Relaxed structures: In3GaO6

In In3GaO6, every In atom was replaced by Al or Sc. Each began in the structure of In3GaO6, and the atoms and the lattice relaxed within its symmetry.

Sc3GaO6 (R3), relaxed in PBE:
{"group": "R3", "cell": {"a": 5.287, "c": 14.165}, "sites": [["Ga", "3a", 0, 0, 0.854], ["O", "9b", 0.0356, 0.6841, 0.9161], ["O", "9b", 0.0407, 0.3686, 0.4183], ["Sc", "3a", 0, 0, 0.1438], ["Sc", "3a", 0, 0, 0.3567], ["Sc", "3a", 0, 0, 0.6425]]}
